Relaxed structures: VAlO3

In VAlO3, one V atom in 8 was replaced by Co or Sn. All runs used one cell of 40 atoms, in which the atoms and the lattice relaxed.

VAlO3 (R3c), spin-polarized, relaxed in PBE (VASP):
{"group": "R3c", "cell": {"a": 4.951, "c": 13.463}, "sites": [["Al", "6a", 0, 0, 0.1491], ["O", "18b", 0.0181, 0.3726, 0.4163], ["V", "6a", 0, 0, 0.3518]]}

Sn substituting for V in VAlO3 (R3c), 1 in 8, spin-polarized, relaxed in PBE (VASP):
{"group": "R3", "cell": {"a": 9.986, "c": 13.49}, "sites": [["Al", "3a", 0, 0, 0.1452], ["Al", "3a", 0, 0, 0.649], ["Al", "9b", 0.0086, 0.5053, 0.648], ["Al", "9b", 0.1669, 0.3383, 0.4844], ["O", "9b", 0.0196, 0.1751, 0.5824], ["O", "9b", 0.0216, 0.8457, 0.0821], ["O", "9b", 0.0221, 0.3445, 0.0833], ["O", "9b", 0.0222, 0.6767, 0.5822], ["O", "9b", 0.1474, 0.672, 0.0835], ["O", "9b", 0.1568, 0.4796, 0.5823], ["O", "9b", 0.1572, 0.145, 0.7492], ["O", "9b", 0.1621, 0.018, 0.2493], ["Sn", "3a", 0, 0, 0.3584], ["V", "3a", 0, 0, 0.8504], ["V", "9b", 0.0005, 0.5011, 0.8533], ["V", "9b", 0.0024, 0.5005, 0.3525]]}
